Relaxed structures: BaAl2TiO6

In BaAl2TiO6, every Ti atom was replaced by Zr, Nb, Sn or Hf. Each began in the structure of BaAl2TiO6, and the atoms and the lattice relaxed within its symmetry.

BaAl2HfO6 (R32), held on the lattice of BaAl2TiO6, relaxed in PBEsol (VASP):
{"group": "R32", "cell": {"a": 5.291, "c": 13.313}, "sites": [["Al", "6c", 0, 0, 0.2455], ["Ba", "3b", 0, 0, 0.5], ["Hf", "3a", 0, 0, 0], ["O", "9d", 0, 0.3846, 0], ["O", "9e", 0, 0.5297, 0.5]]}
